Relaxed structures: KSmTe2

In KSmTe2, every Te atom was replaced by O, S or Se. Each began in the structure of KSmTe2, and the atoms and the lattice relaxed within its symmetry.

KSmS2 (R-3m), spin-polarized, relaxed in PBEsol (VASP):
{"group": "R-3m", "cell": {"a": 4.109, "c": 21.581}, "sites": [["K", "3a", 0, 0, 0], ["S", "6c", 0, 0, 0.2344], ["Sm", "3b", 0, 0, 0.5]]}

KSmSe2 (R-3m), spin-polarized, relaxed in PBEsol (VASP):
{"group": "R-3m", "cell": {"a": 4.273, "c": 22.472}, "sites": [["K", "3a", 0, 0, 0], ["Se", "6c", 0, 0, 0.2356], ["Sm", "3b", 0, 0, 0.5]]}

KSmSe2 (R-3m), held on the lattice of KSmTe2, spin-polarized, relaxed in PBEsol (VASP):
{"group": "R-3m", "cell": {"a": 4.559, "c": 24.095}, "sites": [["K", "3a", 0, 0, 0], ["Se", "6c", 0, 0, 0.229], ["Sm", "3b", 0, 0, 0.5]]}
